Relaxed structures: NaLiNb2O6

One point defect at a time was put into NaLiNb2O6: Na vacancy; Li-on-Na antisite; Li vacancy. The perfect cell has 40 atoms. Its lattice was held, and the atoms relaxed.

A neutral Li-on-Na antisite in NaLiNb2O6 (R3), 40-atom cell, relaxed in PBE (Quantum ESPRESSO):
{"group": "R3", "cell": {"a": 10.802, "c": 14.02}, "sites": [["Li", "3a", 0, 0, 0.2873], ["Li", "3a", 0, 0, 0.7892], ["Li", "9b", 0.1662, 0.3337, 0.1209], ["Na", "9b", 0.1671, 0.8317, 0.5967], ["Nb", "3a", 0, 0, 0.0009], ["Nb", "3a", 0, 0, 0.5007], ["Nb", "9b", 0.0026, 0.5007, 0.0026], ["Nb", "9b", 0.1678, 0.8297, 0.8324], ["O", "9b", 0.0018, 0.2019, 0.2319], ["O", "9b", 0.0078, 0.7143, 0.2283], ["O", "9b", 0.0287, 0.8672, 0.3977], ["O", "9b", 0.0296, 0.3628, 0.4005], ["O", "9b", 0.0453, 0.1646, 0.8952], ["O", "9b", 0.1323, 0.6679, 0.3991], ["O", "9b", 0.1683, 0.1353, 0.0635], ["O", "9b", 0.1721, 0.045, 0.5634]]}
